La2MnRh4B4 (C2/m)

This crystal was derived from La2Co5B4 (Fmmm) by replacing Co by Mn, then replacing 80% of the Mn by Rh in an ordered pattern.

r2SCAN: meta-GGA DFT (VASP), gave the structure
PBEsol: plane-wave DFT (VASP), relaxed for itself
MACE-MPA-0: machine-learned potential, relaxed for itself

Computing times, on virtual CPUs of a shared AMD EPYC server
Method | k-points | One run
r2SCAN (VASP) | 7×7×7 | not given
r2SCAN (GPAW) | 7×7×7 | 77 min on 8 CPUs
PBEsol (VASP) | 7×7×7 | not given
MACE-MPA-0 | n/a | under 1 s on 1 CPU
PBEsol+DMFT (w2dynamics) | 8×6×8 | not given
One run is the wall time to compute the 11-atom cell from scratch, at fixed geometry with those k-points, plus any analysis of its bands, orbitals and charges, which differs between methods. DMFT's k-points and times are for primitive cells, which can have fewer atoms, and one run covers its bands and all the iterations of its loop.

r2SCAN tends to overstate a metal's moments. The formation energy's elemental references include antiferromagnetic fcc Mn. The density of states is a broadened average over interpolated bands, and can be 20% or more from the value at the Fermi level itself. The spins were started parallel, and another order may lie lower.

The crystal is monoclinic (C2/m). Its primitive cell in extended XYZ format, in Å:
11
Lattice="-0.0303 5.0288 5.6837 2.7287 -0.0167 5.6837 2.6984 5.0121 0" pbc="T T T"
B 2.749 1.639 7.132
B 2.648 8.385 4.235
B 2.648 8.385 7.132
B 2.749 1.639 4.235
Rh 0 0 0
Rh 1.349 2.506 5.684
Rh 1.349 2.506 2.846
Rh 4.048 7.518 8.521
Mn 1.349 2.506 0
La 2.698 5.012 4.037
La 2.698 5.012 7.33

At 0 K, MACE-MPA-0 finds no imaginary vibration in a supercell of 44 atoms. Its r2SCAN energy of mixing from La2Mn5B4 and La2Rh5B4 in the Fmmm structure is −14 meV/atom.

Property | r2SCAN | PBEsol | MACE-MPA-0
Formation energy (eV/atom) | −0.674 | −0.634 | −0.584
Spin moment per atom (μB) | 0.18 | 0.11 | n/a
Volume per atom (Å³) | 14.18 | 13.74 | 14.42
Bulk modulus (GPa) | n/a | n/a | 162
Density of states within 0.4 eV of E_F (states/eV per atom) | 0.35 | 0.35 | n/a

It has no band gap in r2SCAN, and the states at the Fermi level are mainly Rh d and Mn d. Dynamical mean-field theory (PBEsol+DMFT in w2dynamics; U = 6 eV and J = 0.76 eV on Mn d; U = 4.5 eV and J = 0.67 eV on Rh d; no 4f states) describes the paramagnet at 600 K. Such results depend on U and J. The paramagnet is a bad metal, in which d electrons of Mn scatter too strongly to form quasiparticles, so it has no mass enhancement. It has unscreened d moments of up to 2.0 μB.